Computed properties of YMgLaAg (F-43m)

This crystal was derived from CaMgLaAg (F-43m) by replacing Ca by Y.

How was it computed?
Structure relaxed by r2SCAN in our DFT code. Relaxed separately: PBEsol (our DFT code).

Computing times, on virtual CPUs of a shared AMD EPYC server
Method | k-points | One run
r2SCAN (our DFT code) | 9×9×9 | 31 s on 1 CPU
r2SCAN (VASP) | 9×9×9 | not given
PBEsol (our DFT code) | 9×9×9 | 22 s on 1 CPU
r2SCAN+rVV10 (VASP) | 9×9×9 | not given
HSE06 (our DFT code) | 7×7×7 | 38 s on 4 CPUs
N12-SX (VASP) | 8×8×8 | not given
One run is the wall time to compute the 4-atom cell from scratch, at fixed geometry with those k-points, plus any analysis of its bands, orbitals and charges, which differs between methods. N12-SX (VASP) takes its exact exchange from every second k-point along each axis.

The plasma energy is the unscreened one, from the bands' slopes on the Fermi surface, which was sampled on a fine grid of its own, and not on the k-mesh. It is not the plasmon's energy, which is shifted by transitions between bands. Among metals that have been measured, Drude fits to optical data mostly come within 10% of such values for simple and noble metals. They are up to about 40% lower for transition metals and their compounds, and lower still for strongly correlated ones. The product ρλ of resistivity and mean free path follows from the Fermi surface alone, which was sampled on a fine grid of its own, and not on the k-mesh. It assumes one mean free path λ for all electrons, and gives neither ρ nor λ by itself. The smaller it is, the less resistivity a thin film's or wire's surfaces add. As a guide to real films it is rough: among metals that have been measured, fits to resistivity against thickness match it for some, and are larger for most, at times tenfold.

Where are the atoms?
{"space_group": "F-43m (No. 216)", "abc_angstrom": [7.627, 7.627, 7.627], "angles": [90, 90, 90], "sites": [["Mg", "4c", 0.25, 0.25, 0.25], ["Y", "4a", 0, 0, 0], ["Ag", "4d", 0.25, 0.25, 0.75], ["La", "4b", 0, 0, 0.5]]}

What does the calculation predict?
Property | Method and value
Formation energy (eV/atom) | r2SCAN gives −0.140, PBEsol gives −0.123
Volume per atom (Å³) | r2SCAN gives 27.73, PBEsol gives 26.47
Drude plasma energy (mean over directions), in eV | r2SCAN gives 3.47, PBEsol gives 3.53
Resistivity times mean free path, ρλ (mean over directions), in 10⁻¹⁶ Ω m² | r2SCAN gives 16.7, PBEsol gives 14.0

It has no band gap in r2SCAN, and the states at the Fermi level are mainly La d and Y d. It has none in HSE06 or N12-SX either.

What is known of its stability?
At 0 K, the machine-learned potential PET-MAD-S 1.6 finds no imaginary vibration in a supercell of 32 atoms.